Relaxed structures: CaZnP

Films of CaZnP were cut with (001) or (100) faces. Each has the bulk's composition, and bare surfaces. Indices refer to the conventional cell of the ordered crystal (C2/m). The in-plane lattice was held at the bulk's, and all atoms relaxed.

CaZnP (C2/m), relaxed in r2SCAN (VASP):
{"group": "C2/m", "cell": {"a": 9.819, "b": 4.074, "c": 6.455, "beta": 100.68}, "sites": [["Ca", "4i", 0.1205, 0, 0.2926], ["P", "4i", 0.1757, 0, 0.7517], ["Zn", "4i", 0.1154, 0.5, 0.9328]]}

CaZnP (C2/m), relaxed in N12 (VASP):
{"group": "C2/m", "cell": {"a": 9.666, "b": 4.002, "c": 6.344, "beta": 101.26}, "sites": [["Ca", "4i", 0.1181, 0, 0.2849], ["P", "4i", 0.1759, 0, 0.7466], ["Zn", "4i", 0.1216, 0.5, 0.9333]]}

The (001) surface of CaZnP (C2/m), 12.5 Å film, relaxed in r2SCAN (VASP):
12
Lattice="5.3164 0.0016 0 -1.5628 3.7633 0 0 0 22.9351" pbc="T T F"
Ca 1.833 2.967 6.543
P 0.735 0.305 6.672
Zn 4.529 1.881 7.845
Zn 2.27 0.943 8.722
P 0.768 2.525 9.87
Ca 3.405 3.62 10.147
Ca 0.777 2.529 12.788
P 3.414 3.624 13.065
Zn 3.475 1.443 14.213
Zn 1.216 0.505 15.091
P -0.307 2.079 16.263
Ca 2.349 3.182 16.392

The (001) surface of CaZnP (C2/m), 12.5 Å film, relaxed in PBEsol (VASP):
12
Lattice="5.2652 -0.0007 0 -1.5494 3.731 0 0 0 22.9351" pbc="T T F"
Ca 1.824 2.944 6.61
P 0.736 0.306 6.722
Zn -0.772 1.867 7.891
Zn 2.245 0.932 8.751
P 0.758 2.502 9.895
Ca 3.369 3.586 10.155
Ca 0.77 2.507 12.78
P 3.381 3.591 13.04
Zn 3.443 1.43 14.184
Zn 1.196 0.496 15.044
P -0.313 2.057 16.213
Ca 2.316 3.149 16.325

The (001) surface of CaZnP (C2/m), 12.5 Å film, relaxed in N12 (VASP):
12
Lattice="5.2306 0.0053 0 -1.5349 3.6962 0 0 0 22.9351" pbc="T T F"
P 0.775 0.322 6.728
Ca 1.864 2.941 6.691
Zn -0.688 1.881 7.921
Zn 2.192 0.91 8.773
P 0.756 2.481 9.935
Ca 3.344 3.555 10.124
Ca 0.775 2.489 12.811
P 3.363 3.563 13
Zn 3.462 1.438 14.162
Zn 1.112 0.462 15.014
P -0.352 2.021 16.207
Ca 2.255 3.103 16.244

The (100) surface of CaZnP (C2/m), 9.6 Å film, relaxed in r2SCAN (VASP):
12
Lattice="4.0749 0 0 0 6.4531 0 0 0 20.3425" pbc="T T F"
Zn 2.037 5.699 6.412
Ca 0 1.559 6.538
P 0 4.558 6.963
P 2.037 0.997 8.503
Ca 2.037 3.858 8.981
Zn 0 6.14 9.027
Zn 0 4.936 11.316
Ca 2.037 0.765 11.361
P 2.037 3.626 11.84
P 0 0.065 13.38
Ca 0 3.065 13.805
Zn 2.037 5.377 13.931

The (100) surface of CaZnP (C2/m), 9.6 Å film, relaxed in PBEsol (VASP):
12
Lattice="4.0399 0 0 0 6.385 0 0 0 20.3425" pbc="T T F"
Zn 2.02 5.674 6.469
Ca 0 1.565 6.577
P 0 4.515 6.992
P 2.02 1.002 8.517
Ca 2.02 3.832 8.997
Zn 0 6.077 9.033
Ca 2.02 0.742 11.346
Zn 0 4.882 11.31
P 2.02 3.572 11.826
P 0 0.059 13.35
Ca 0 3.009 13.765
Zn 2.02 5.286 13.874

The (100) surface of CaZnP (C2/m), 9.6 Å film, relaxed in N12 (VASP):
12
Lattice="4.0022 0 0 0 6.3448 0 0 0 20.3425" pbc="T T F"
Ca 0 1.582 6.601
Zn 2.001 5.685 6.564
P 0 4.498 7.016
P 2.001 1.051 8.528
Ca 2.001 3.86 9.024
Zn 0 6.07 8.995
Ca 2.001 0.685 11.319
Zn 0 4.821 11.348
P 2.001 3.495 11.815
P 0 0.048 13.326
Ca 0 2.963 13.742
Zn 2.001 5.205 13.778
